Sc4AgGa2In (R-3m)

This crystal was modelled from Sc4AgZn2In (R-3m) by replacing Zn by Ga.

How was it computed?
Structure relaxed by r2SCAN in the program VASP. Relaxed separately: PBEsol (VASP), the machine-learned potential PET-OMat-S and SOGGA (VASP).

Computing times, on virtual CPUs of a shared Intel Xeon server
Method | k-points | One run
r2SCAN (VASP) | 9×9×9 | 3.4 min on 12 CPUs
PBEsol (VASP) | 9×9×9 | 3.6 min on 2 CPUs
SOGGA (VASP) | 9×9×9 | 4.3 min on 2 CPUs
PET-OMat-S | n/a | under 1 s on 1 CPU
One run is the wall time to compute the 8-atom cell from scratch, at fixed geometry with those k-points, plus any analysis of its bands, orbitals and charges, which differs between methods.

SOGGA is a GGA for solids, which keeps the gradient expansion to second order. The density of states is a broadened average over interpolated bands, and can be 20% or more from the value at the Fermi level itself.

Where are the atoms?
The crystal is trigonal (R-3m). Its primitive cell in POSCAR format:
Sc4AgGa2In
1.0
-4.8322 0 0
2.4161 -4.1848 0
2.4161 1.3949 7.9376
Sc Ga Ag In
4 2 1 1
Direct
0.2444 0.1222 0.3666
0.7556 0.8778 0.6334
0.7458 0.3729 0.1187
0.2542 0.6271 0.8813
0.5043 0.2522 0.7565
0.4957 0.7478 0.2435
0 0 0
0 0.5 0.5

What does the calculation predict?
Formation energy (eV/atom): r2SCAN gives −0.527, PBEsol gives −0.509, PET-OMat-S gives −0.472, SOGGA gives −0.514
Volume per atom (Å³): r2SCAN gives 20.06, PBEsol gives 19.47, PET-OMat-S gives 20.34, SOGGA gives 19.34
Bulk modulus (GPa): PET-OMat-S gives 74
Density of states at E_F (states/eV per atom): r2SCAN gives 0.71, PBEsol gives 0.83, SOGGA gives 0.83

It has no band gap in r2SCAN, and the states at the Fermi level are mainly Sc d.

What is known of its stability?
At 0 K, PET-OMat-S finds no imaginary vibration in a supercell of 64 atoms.